Relaxed structures: NiCuAl

Films of NiCuAl with (100) faces were cut to different thicknesses. Each has the bulk's composition, and bare surfaces. The in-plane lattice was held at the bulk's, and all atoms relaxed.

The (100) surface of NiCuAl (I4mm), 4.4 Å film, relaxed in PBEsol (Quantum ESPRESSO):
9
Lattice="2.909 0 0 0 8.2786 0 0 0 15.9039" pbc="T T F"
Al 1.454 1.412 6.491
Ni 1.454 4.125 6.527
Cu 1.454 6.893 6.599
Ni 0 0.086 7.952
Cu 0 2.782 7.952
Al 0 5.386 7.952
Cu 1.454 6.893 9.305
Al 1.454 1.412 9.413
Ni 1.454 4.125 9.377

The (100) surface of NiCuAl (I4mm), 5.8 Å film, relaxed in PBEsol (Quantum ESPRESSO):
12
Lattice="2.909 0 0 0 8.2786 0 0 0 17.3558" pbc="T T F"
Al 1.454 1.561 6.535
Ni 1.454 4.046 6.565
Cu 1.454 6.812 6.574
Ni 0 0.111 7.751
Al 0 5.359 7.928
Cu 0 2.808 8.122
Cu 1.454 6.948 9.234
Al 1.454 1.22 9.427
Ni 1.454 4.25 9.605
Cu 0 2.673 10.781
Al 0 5.7 10.821
Ni 0 8.185 10.791

The (100) surface of NiCuAl (I4mm), 7.3 Å film, relaxed in PBEsol (Quantum ESPRESSO):
15
Lattice="2.909 0 0 0 8.2786 0 0 0 18.8077" pbc="T T F"
Cu 1.454 6.846 6.414
Al 1.454 1.499 6.523
Ni 1.454 4.068 6.672
Ni 0 0.006 7.748
Al 0 5.533 7.893
Cu 0 2.748 8.114
Al 1.454 1.147 9.404
Ni 1.454 4.309 9.404
Cu 1.454 6.956 9.404
Cu 0 2.748 10.693
Al 0 5.533 10.914
Ni 0 0.006 11.06
Ni 1.454 4.068 12.135
Al 1.454 1.499 12.285
Cu 1.454 6.846 12.394
